Tetragonal BaSrHfTiO6 from first principles

This crystal was derived from Ba2HfTiO6 (R3m; itself made from BaTiO3 by substitution) by replacing 50% of the Ba by Sr in an ordered pattern, then rearranging the Ti and Hf atoms into a pattern of space group P42/mmc.

Method
We optimised the atoms and lattice with plane-wave PBE in VASP, keeping the symmetry. We then ran the hybrid HSE06 (VASP) and LAK (VASP) on the result. For comparison we relaxed it with the machine-learned potential SevenNet-l3i5.

Computing times, on virtual CPUs of a shared server
Method | k-points | One run
PBE (VASP) | 4×4×3 | 2.7 min on 4 CPUs
LAK (VASP) | 4×4×3 | 12 min on 2 CPUs
HSE06 (VASP) | 2×2×2 | 13 min on 8 CPUs
SevenNet-l3i5 | n/a | 1.4 s on 1 CPU
One run is the wall time to compute the 20-atom cell from scratch, at fixed geometry with those k-points, plus any analysis of its bands, orbitals and charges, which differs between methods.

A machine-learned potential finds that this structure, once disturbed, distorts and gains at least 9 meV per atom.

Structure
Tetragonal, P42/mmc (No. 131), with a = 5.758 Å, c = 8.204 Å
O 8n (0.256, 0.256, 1/4), 2b (1/2, 1/2, 0), 2a (0, 0, 0)
Ti 2f (1/2, 1/2, 1/4)
Hf 2e (0, 0, 1/4)
Sr 2c (0, 1/2, 0)
Ba 2d (1/2, 0, 0)

Hf has 6 O at 2.05 to 2.09 Å; Ti has 6 O at 1.98 to 2.05 Å.

Stability
At 0 K, SevenNet-l3i5 finds it unstable, with imaginary vibration at the zone centre (down to 275i cm⁻¹). In PBE another ordering, of space group F-43m, lies 8 meV/atom lower.

Properties
Band gap (eV): PBE gives 2.32, HSE06 gives 3.73, LAK gives 2.87
Formation energy (eV/atom): PBE gives −3.235, SevenNet-l3i5 gives −3.226
Volume per atom (Å³): PBE gives 13.60, SevenNet-l3i5 gives 13.62
Bulk modulus (GPa): SevenNet-l3i5 gives 163
Harmonic-mean electron mass (m_e): PBE gives 0.675

In PBE the gap is direct in this ordered cell; the valence edge is mainly O p; the conduction edge is mainly Ti d.